Relaxed structures: MgRuNiAl

One point defect at a time was put into MgRuNiAl: Mg-on-Ni antisite; Al-on-Ni antisite. The perfect cell has 32 atoms. Its lattice was held, and the atoms relaxed.

MgRuNiAl (F-43m), relaxed in PBEsol:
{"group": "F-43m", "cell": {"a": 5.941}, "sites": [["Al", "4b", 0, 0, 0.5], ["Mg", "4a", 0, 0, 0], ["Ni", "4d", 0.25, 0.25, 0.75], ["Ru", "4c", 0.25, 0.25, 0.25]]}

A neutral Mg-on-Ni antisite in MgRuNiAl (F-43m), 32-atom cell, relaxed in r2SCAN:
{"group": "F-43m", "cell": {"a": 11.901}, "sites": [["Al", "16e", 0.1196, 0.1196, 0.8804], ["Al", "16e", 0.1255, 0.1255, 0.3745], ["Mg", "4d", 0.25, 0.25, 0.75], ["Mg", "16e", 0.1206, 0.1206, 0.6206], ["Mg", "16e", 0.126, 0.126, 0.126], ["Ni", "4c", 0.25, 0.25, 0.25], ["Ni", "24f", 0, 0, 0.2495], ["Ru", "4a", 0, 0, 0], ["Ru", "4b", 0, 0, 0.5], ["Ru", "24g", 0.0027, 0.25, 0.75]]}

A neutral Mg-on-Ni antisite in MgRuNiAl (F-43m), 32-atom cell, relaxed in PBEsol:
{"group": "F-43m", "cell": {"a": 11.882}, "sites": [["Al", "16e", 0.1196, 0.1196, 0.8804], ["Al", "16e", 0.1254, 0.1254, 0.3746], ["Mg", "4d", 0.25, 0.25, 0.75], ["Mg", "16e", 0.1206, 0.1206, 0.6206], ["Mg", "16e", 0.126, 0.126, 0.126], ["Ni", "4c", 0.25, 0.25, 0.25], ["Ni", "24f", 0, 0, 0.2495], ["Ru", "4a", 0, 0, 0], ["Ru", "4b", 0, 0, 0.5], ["Ru", "24g", 0.0027, 0.25, 0.75]]}

A neutral Al-on-Ni antisite in MgRuNiAl (F-43m), 32-atom cell, relaxed in r2SCAN:
{"group": "F-43m", "cell": {"a": 11.901}, "sites": [["Al", "4d", 0.25, 0.25, 0.75], ["Al", "16e", 0.12, 0.12, 0.88], ["Al", "16e", 0.1253, 0.1253, 0.3747], ["Mg", "16e", 0.1204, 0.1204, 0.6204], ["Mg", "16e", 0.1262, 0.1262, 0.1262], ["Ni", "4c", 0.25, 0.25, 0.25], ["Ni", "24f", 0, 0, 0.2494], ["Ru", "4a", 0, 0, 0], ["Ru", "4b", 0, 0, 0.5], ["Ru", "24g", 0.0051, 0.25, 0.75]]}

A neutral Al-on-Ni antisite in MgRuNiAl (F-43m), 32-atom cell, relaxed in PBEsol:
{"group": "F-43m", "cell": {"a": 11.882}, "sites": [["Al", "4d", 0.25, 0.25, 0.75], ["Al", "16e", 0.1199, 0.1199, 0.8801], ["Al", "16e", 0.1253, 0.1253, 0.3747], ["Mg", "16e", 0.1204, 0.1204, 0.6204], ["Mg", "16e", 0.1262, 0.1262, 0.1262], ["Ni", "4c", 0.25, 0.25, 0.25], ["Ni", "24f", 0, 0, 0.2494], ["Ru", "4a", 0, 0, 0], ["Ru", "4b", 0, 0, 0.5], ["Ru", "24g", 0.0052, 0.25, 0.75]]}
